Relaxed structures: CsPbIrH6

In CsPbIrH6, every Cs atom was replaced by Na, K or Rb. Each began in the structure of CsPbIrH6, and the atoms and the lattice relaxed within its symmetry.

CsPbIrH6 (P3m1), relaxed in LDA (SIESTA):
{"group": "P3m1", "cell": {"a": 5.042, "c": 5.82}, "sites": [["Cs", "1a", 0, 0, 0.0019], ["H", "3d", 0.0361, 0.5181, 0.2332], ["H", "3d", 0.1727, 0.3455, 0.5669], ["Ir", "1b", "1/3", "2/3", 0.4144], ["Pb", "1c", "2/3", "1/3", 0.5535]]}

NaPbIrH6 (P3m1), relaxed in PBEsol (our DFT code):
{"group": "P3m1", "cell": {"a": 4.911, "c": 4.869}, "sites": [["H", "3d", 0.0312, 0.5156, 0.1654], ["H", "3d", 0.1678, 0.3356, 0.5706], ["Ir", "1b", "1/3", "2/3", 0.3834], ["Na", "1a", 0, 0, 0.1495], ["Pb", "1c", "2/3", "1/3", 0.6292]]}

NaPbIrH6 (P3m1), relaxed in LDA (SIESTA):
{"group": "P3m1", "cell": {"a": 4.853, "c": 4.692}, "sites": [["H", "3d", 0.0293, 0.5146, 0.1546], ["H", "3d", 0.1658, 0.3316, 0.5736], ["Ir", "1b", "1/3", "2/3", 0.3805], ["Na", "1a", 0, 0, 0.1521], ["Pb", "1c", "2/3", "1/3", 0.6529]]}

KPbIrH6 (P3m1), relaxed in LDA (SIESTA):
{"group": "P3m1", "cell": {"a": 4.989, "c": 4.972}, "sites": [["H", "3d", 0.0366, 0.5183, 0.1924], ["H", "3d", 0.1684, 0.3367, 0.5804], ["Ir", "1b", "1/3", "2/3", 0.4056], ["K", "1a", 0, 0, 0.0478], ["Pb", "1c", "2/3", "1/3", 0.5983]]}

RbPbIrH6 (P3m1), relaxed in PBEsol (our DFT code):
{"group": "P3m1", "cell": {"a": 5.074, "c": 5.609}, "sites": [["H", "3d", 0.0361, 0.518, 0.2233], ["H", "3d", 0.1735, 0.3469, 0.5711], ["Ir", "1b", "1/3", "2/3", 0.4118], ["Pb", "1c", "2/3", "1/3", 0.5551], ["Rb", "1a", 0, 0, 0.0199]]}

RbPbIrH6 (P3m1), relaxed in LDA (SIESTA):
{"group": "P3m1", "cell": {"a": 5.026, "c": 5.373}, "sites": [["H", "3d", 0.037, 0.5185, 0.2145], ["H", "3d", 0.1707, 0.3414, 0.5739], ["Ir", "1b", "1/3", "2/3", 0.4113], ["Pb", "1c", "2/3", "1/3", 0.5717], ["Rb", "1a", 0, 0, 0.0223]]}

RbPbIrH6 (P3m1), held on the lattice of CsPbIrH6, relaxed in r2SCAN (our DFT code):
{"group": "P3m1", "cell": {"a": 5.155, "c": 6.131}, "sites": [["H", "3d", 0.0368, 0.5184, 0.239], ["H", "3d", 0.1791, 0.3582, 0.5596], ["Ir", "1b", "1/3", "2/3", 0.4098], ["Pb", "1c", "2/3", "1/3", 0.5349], ["Rb", "1a", 0, 0, 0.0297]]}

RbPbIrH6 (P3m1), held on the lattice of CsPbIrH6, relaxed in PBEsol (our DFT code):
{"group": "P3m1", "cell": {"a": 5.085, "c": 6.033}, "sites": [["H", "3d", 0.0357, 0.5178, 0.2345], ["H", "3d", 0.1746, 0.3492, 0.5598], ["Ir", "1b", "1/3", "2/3", 0.41], ["Pb", "1c", "2/3", "1/3", 0.5429], ["Rb", "1a", 0, 0, 0.0341]]}

RbPbIrH6 (P3m1), held on the lattice of CsPbIrH6, relaxed in LDA (SIESTA):
{"group": "P3m1", "cell": {"a": 5.042, "c": 5.82}, "sites": [["H", "3d", 0.037, 0.5185, 0.2285], ["H", "3d", 0.1722, 0.3444, 0.5632], ["Ir", "1b", "1/3", "2/3", 0.4107], ["Pb", "1c", "2/3", "1/3", 0.5556], ["Rb", "1a", 0, 0, 0.0292]]}
